CeAg2P2 (P4/nmm)

This crystal was built from CeRh2P2 (P4/nmm) by replacing Rh by Ag.

How was it computed?
VASP relaxed the cell in PBEsol, with PBE PAW potentials (P, Ag, Ce), a 520 eV cutoff, Gaussian smearing of 0.1 eV. That geometry also served for revPBE (GPAW). A copy was also relaxed with the machine-learned potential MACE-MPA-0.

Computing times, on virtual CPUs of a shared server
Method | k-points | One run
PBEsol (VASP) | 8×8×3 | not given
SCAN (GPAW) | 8×8×3 | 6.2 min on 8 CPUs
MACE-MPA-0 | n/a | under 1 s on 1 CPU
One run is the wall time to compute the 10-atom cell from scratch, at fixed geometry with those k-points, plus any analysis of its bands, orbitals and charges, which differs between methods.

A machine-learned potential finds that this structure, once disturbed, distorts and gains at least 127 meV per atom. The density of states is a broadened average over interpolated bands, and can be 20% or more from the value at the Fermi level itself. The orbitals' densities at the program's own Fermi level add up to more than the PBEsol density of states. Two such values in three are over 10% too low, and some by half. The formation energy's elemental references include orthorhombic P. The spins were started parallel, and another order may lie lower.

Where are the atoms?
The crystal is tetragonal (P4/nmm). Its primitive cell in POSCAR format:
CeAg2P2
1.0
4.4345 0 0
0 4.4345 0
0 0 9.6502
P Ag Ce
4 4 2
Direct
0.5 0 0.1358
0 0.5 0.8642
0 0 0.5
0.5 0.5 0.5
0.5 0 0.3805
0 0.5 0.6195
0 0 0
0.5 0.5 0
0.5 0 0.7257
0 0.5 0.2743

What is known of its stability?
At 0 K, MACE-MPA-0 finds almost no stiffness against one strain.

What does the calculation predict?
Property | PBEsol | MACE-MPA-0 | revPBE
Formation energy (eV/atom) | −0.403 | −0.374 | n/a
Spin moment per atom (μB) | 0.17 | n/a | 0.17
Volume per atom (Å³) | 18.98 | 20.32 | n/a
Density of states at E_F (states/eV per atom) | 1.40 | n/a | 1.66

It has no band gap in PBEsol, and the states at the Fermi level are mainly Ce f. In GPAW, PBEsol gives a density of states at E_F of 1.65 states/eV per atom. Local-orbital PBE in the program CP2K has no result, as it didn't converge within the allowed steps. All-electron PBE in the program FLEUR has no result, as it didn't converge within the allowed steps.